Cu2ZnSiSe2Te2 (C2)

The starting structure is a calculated one from the Open Quantum Materials Database.

The geometry is from r2SCAN (our DFT code, 500 eV cutoff) under symmetry constraints. Values from PBEsol (our DFT code), the machine-learned potential MACE-MPA-0 and the hybrid HSE06 (our DFT code) follow a separate relaxation.

Computing times, on virtual CPUs of a shared AMD EPYC server
Method | k-points | One run
r2SCAN (our DFT code) | 5×5×5 | 1.8 min on 1 CPU
PBEsol (our DFT code) | 5×5×5 | 68 s on 1 CPU
r2SCAN+rVV10 (our DFT code) | 5×5×5 | 71 s on 1 CPU
TM (VASP) | 5×5×5 | not given
DD-PBE0 (our DFT code) | 3×3×3 | 70 s on 1 CPU
HSE06 (our DFT code) | 2×2×2 | 43 s on 1 CPU
DD-PBE0 (VASP) | 3×3×3 | not given
HSE06 (VASP) | 2×2×2 | not given
MACE-MPA-0 | n/a | under 1 s on 1 CPU
One run is the wall time to compute the 8-atom cell from scratch, at fixed geometry with those k-points, plus any analysis of its bands, orbitals and charges, which differs between methods. One run of DD-PBE0 (our DFT code) leaves out the run for its permittivity. One run of DD-PBE0 (VASP) leaves out the run for its permittivity. Semilocal runs correct the energies, forces and stresses of HSE06 (our DFT code) and HSE06 (VASP) for a coarse k-mesh, and a single run's time leaves them out.

Formation energy (eV/atom): r2SCAN gives −0.343, PBEsol gives −0.246, MACE-MPA-0 gives −0.294, HSE06 gives −0.419
Bulk modulus (GPa): PBEsol gives 66, MACE-MPA-0 gives 54
Shear modulus (GPa): PBEsol gives 28, MACE-MPA-0 gives 22

At 0 K, PBEsol finds no imaginary vibration at the zone centre.

Monoclinic, C2 (No. 5), with a = 12.781 Å, b = 5.761 Å, c = 5.736 Å, β = 115.9°
Si 2b (0, 0.025, 1/2)
Cu 4c (0.2502, 0.499, 0.722)
Zn 2a (0, 0.485, 0)
Se 4c (0.1234, 0.243, 0.384)
Te 4c (0.3686, 0.264, 0.130)

Zn has 2 Se at 2.50 and 2 Te at 2.66 Å; Cu has 2 Se at 2.41 and 2 Te at 2.55 Å; Si has 2 Se at 2.33 and 2 Te at 2.54 Å.